Relaxed structures: HfSn3S7Se

Biaxial strain was applied to HfSn3S7Se in the (0001) plane. Positive strain is tensile. The atoms and the rest of the lattice relaxed, so that the only stress is the imposed one.

HfSn3S7Se (R3m), relaxed in HSE06 (VASP):
{"group": "R3m", "cell": {"a": 7.446, "c": 17.952}, "sites": [["Hf", "3a", 0, 0, 0.376], ["S", "3a", 0, 0, 0.6214], ["S", "9b", 0.0126, 0.5063, 0.1267], ["S", "9b", 0.1733, 0.3466, 0.9579], ["Se", "3a", 0, 0, 0.1217], ["Sn", "9b", 0.1676, 0.3352, 0.209]]}

HfSn3S7Se (R3m), relaxed in PBEsol (VASP):
{"group": "R3m", "cell": {"a": 7.405, "c": 17.747}, "sites": [["Hf", "3a", 0, 0, 0.3764], ["S", "3a", 0, 0, 0.6239], ["S", "9b", 0.0078, 0.5039, 0.1251], ["S", "9b", 0.1711, 0.3422, 0.9595], ["Se", "3a", 0, 0, 0.1187], ["Sn", "9b", 0.1675, 0.3351, 0.2091]]}

HfSn3S7Se (R3m), -0.8% biaxial strain in the (0001) plane, relaxed in HSE06 (VASP):
{"group": "R3m", "cell": {"a": 7.386, "c": 18.016}, "sites": [["Hf", "3a", 0, 0, 0.3761], ["S", "3a", 0, 0, 0.6215], ["S", "9b", 0.0105, 0.5053, 0.1266], ["S", "9b", 0.1723, 0.3446, 0.958], ["Se", "3a", 0, 0, 0.1216], ["Sn", "9b", 0.1675, 0.3351, 0.209]]}

HfSn3S7Se (R3m), -0.8% biaxial strain in the (0001) plane, relaxed in PBEsol (VASP):
{"group": "R3m", "cell": {"a": 7.345, "c": 17.816}, "sites": [["Hf", "3a", 0, 0, 0.3765], ["S", "3a", 0, 0, 0.6239], ["S", "9b", 0.0056, 0.5028, 0.125], ["S", "9b", 0.17, 0.3401, 0.9595], ["Se", "3a", 0, 0, 0.1186], ["Sn", "9b", 0.1675, 0.3349, 0.2091]]}

HfSn3S7Se (R3m), -0.8% biaxial strain in the (0001) plane, relaxed in r2SCAN (VASP):
{"group": "R3m", "cell": {"a": 7.398, "c": 18.036}, "sites": [["Hf", "3a", 0, 0, 0.3761], ["S", "3a", 0, 0, 0.6224], ["S", "9b", 0.0095, 0.5048, 0.1261], ["S", "9b", 0.1718, 0.3436, 0.9585], ["Se", "3a", 0, 0, 0.1207], ["Sn", "9b", 0.1676, 0.3352, 0.2091]]}

HfSn3S7Se (R3m), -1.6% biaxial strain in the (0001) plane, relaxed in HSE06 (VASP):
{"group": "R3m", "cell": {"a": 7.326, "c": 18.08}, "sites": [["Hf", "3a", 0, 0, 0.3762], ["S", "3a", 0, 0, 0.6216], ["S", "9b", 0.0084, 0.5042, 0.1265], ["S", "9b", 0.1712, 0.3425, 0.9581], ["Se", "3a", 0, 0, 0.1214], ["Sn", "9b", 0.1675, 0.335, 0.2091]]}

HfSn3S7Se (R3m), -1.6% biaxial strain in the (0001) plane, relaxed in PBEsol (VASP):
{"group": "R3m", "cell": {"a": 7.286, "c": 17.884}, "sites": [["Hf", "3a", 0, 0, 0.3766], ["S", "3a", 0, 0, 0.624], ["S", "9b", 0.0034, 0.5017, 0.1249], ["S", "9b", 0.169, 0.338, 0.9596], ["Se", "3a", 0, 0, 0.1185], ["Sn", "9b", 0.1674, 0.3348, 0.2091]]}

HfSn3S7Se (R3m), -1.6% biaxial strain in the (0001) plane, relaxed in r2SCAN (VASP):
{"group": "R3m", "cell": {"a": 7.338, "c": 18.101}, "sites": [["Hf", "3a", 0, 0, 0.6238], ["S", "3a", 0, 0, 0.3775], ["S", "9b", 0.0082, 0.5041, 0.3748], ["S", "9b", 0.1704, 0.3408, 0.2074], ["Se", "3a", 0, 0, 0.8794], ["Sn", "9b", 0.0017, 0.5008, 0.1243]]}

HfSn3S7Se (R3m), -2.4% biaxial strain in the (0001) plane, relaxed in HSE06 (VASP):
{"group": "R3m", "cell": {"a": 7.267, "c": 18.143}, "sites": [["Hf", "3a", 0, 0, 0.3763], ["S", "3a", 0, 0, 0.6217], ["S", "9b", 0.0063, 0.5032, 0.1264], ["S", "9b", 0.1702, 0.3404, 0.9582], ["Se", "3a", 0, 0, 0.1213], ["Sn", "9b", 0.1674, 0.3348, 0.2091]]}

HfSn3S7Se (R3m), -2.4% biaxial strain in the (0001) plane, relaxed in PBEsol (VASP):
{"group": "R3m", "cell": {"a": 7.227, "c": 17.952}, "sites": [["Hf", "3a", 0, 0, 0.6233], ["S", "3a", 0, 0, 0.3759], ["S", "9b", 0.0025, 0.5013, 0.3737], ["S", "9b", 0.1673, 0.3345, 0.2085], ["Se", "3a", 0, 0, 0.8816], ["Sn", "9b", 0.0013, 0.5007, 0.1242]]}

HfSn3S7Se (R3m), -2.4% biaxial strain in the (0001) plane, relaxed in r2SCAN (VASP):
{"group": "R3m", "cell": {"a": 7.279, "c": 18.166}, "sites": [["Hf", "3a", 0, 0, 0.3762], ["S", "3a", 0, 0, 0.6225], ["S", "9b", 0.0054, 0.5027, 0.1259], ["S", "9b", 0.1697, 0.3395, 0.9586], ["Se", "3a", 0, 0, 0.1205], ["Sn", "9b", 0.1674, 0.3349, 0.2091]]}

HfSn3S7Se (R3m), -2.4% biaxial strain in the (0001) plane, other dimensions held, relaxed in HSE06 (VASP):
{"group": "R3m", "cell": {"a": 7.267, "c": 17.951}, "sites": [["Hf", "3a", 0, 0, 0.3763], ["S", "3a", 0, 0, 0.6226], ["S", "9b", 0.0053, 0.5026, 0.1261], ["S", "9b", 0.1697, 0.3394, 0.9584], ["Se", "3a", 0, 0, 0.1204], ["Sn", "9b", 0.1674, 0.3349, 0.2091]]}

HfSn3S7Se (R3m), -2.4% biaxial strain in the (0001) plane, other dimensions held, relaxed in PBEsol (VASP):
{"group": "R3m", "cell": {"a": 7.227, "c": 17.747}, "sites": [["Hf", "3a", 0, 0, 0.6233], ["S", "3a", 0, 0, 0.3749], ["S", "9b", 0, 0.5, 0.8755], ["S", "9b", 0.0014, 0.5007, 0.3733], ["Se", "3a", 0, 0, 0.8826], ["Sn", "9b", 0.0013, 0.5007, 0.1242]]}

HfSn3S7Se (R3m), -2.4% biaxial strain in the (0001) plane, other dimensions held, relaxed in r2SCAN (VASP):
{"group": "R3m", "cell": {"a": 7.279, "c": 17.971}, "sites": [["Hf", "3a", 0, 0, 0.3762], ["S", "3a", 0, 0, 0.6234], ["S", "9b", 0.0044, 0.5022, 0.1256], ["S", "9b", 0.1692, 0.3385, 0.9589], ["Se", "3a", 0, 0, 0.1196], ["Sn", "9b", 0.1675, 0.3349, 0.2091]]}
